K3Co2BiO6 (C2/m)

This crystal was modelled from Na3Mg2BiO6 (C2/m) by replacing Na by K, then replacing Mg by Co.

Our DFT code relaxed the cell in HSE06, with our DFT code's soft PAW datasets, plane waves to 420 eV, Gaussian smearing of 0.1 eV, and energies, forces and stresses corrected to twice the k-points along each axis by r2SCAN's change. A copy was also relaxed with r2SCAN (our DFT code) and the machine-learned potential SevenNet-l3i5.

Computing times, on virtual CPUs of a shared AMD EPYC server
Method | k-points | One run
HSE06 (our DFT code) | 4×4×3 | 3.1 min on 2 CPUs
r2SCAN (our DFT code) | 7×7×5 | 2 min on 2 CPUs
TM (VASP) | 7×7×5 | not given
r2SCAN (our DFT code, second run) | 7×7×5 | 95 s on 1 CPU
SevenNet-l3i5 | n/a | under 1 s on 1 CPU
PBEsol+DMFT (w2dynamics) | 8×8×6 | not given
One run is the wall time to compute the 12-atom cell from scratch, at fixed geometry with those k-points, plus any analysis of its bands, orbitals and charges, which differs between methods. Semilocal runs correct the energies, forces and stresses of HSE06 (our DFT code) for a coarse k-mesh, and a single run's time leaves them out. DMFT's k-points and times are for primitive cells, which can have fewer atoms, and one run covers its bands and all the iterations of its loop.

Spin-orbit coupling is left out of the properties listed below, though the crystal holds Bi. The HSE06 k-mesh is coarse, which can put its gap about 0.05 eV off. Bulk K3Co2BiO6 was computed with parallel spins. At its relaxed geometry under PBEsol, the lower of two antiparallel starts ends about 85 meV per magnetic atom lower, so the moment, gap and stability given are not the ground state's.

The crystal is monoclinic (C2/m). Its primitive cell in extended XYZ format, in Å:
12
Lattice="2.7939 -4.8477 0.0026 2.7939 4.8477 0.0026 -1.8522 0 6.0362" pbc="T T T"
O 0.05 0 4.121
O 3.686 0 1.921
O 2.785 -1.579 4.105
O 0.951 1.579 1.936
O 0.951 -1.579 1.936
O 2.785 1.579 4.105
K 0 0 0
K 2.794 -1.683 0.003
K 2.794 1.683 0.003
Co 1.868 -3.234 3.021
Co 1.868 3.234 3.021
Bi 1.868 0 3.021

Method | Band gap (eV) | Formation energy (eV/atom) | Spin moment per atom (μB) | Volume per atom (Å³)
HSE06 | 1.99 | −1.334 | 0.50 | 13.63
r2SCAN | 0.50 | −1.316 | 0.50 | 13.56
SevenNet-l3i5 | n/a | n/a | n/a | 14.38

TM typically makes a semiconductor's gap 1.0 eV too narrow. TM in the program VASP disagrees on the band gap, giving 0.00 eV. AM05 in the program VASP disagrees on the band gap, giving 0.00 eV. Dynamical mean-field theory (PBEsol+DMFT in w2dynamics; U = 8.1 eV and J = 0.88 eV on Co d; a static U of 8 eV on O p) describes the paramagnet at 600 K. Such results depend on U and J, and a gap is typically 0.6 eV off. The paramagnet is an insulator, whose states are 87% Co d just below the gap and 9% just above. It has a gap of about 1.5 eV and unscreened d moments of up to 2.9 μB.

At 0 K, HSE06 finds it unstable in this magnetic order, though PBEsol in our DFT code finds no imaginary vibration at the zone centre.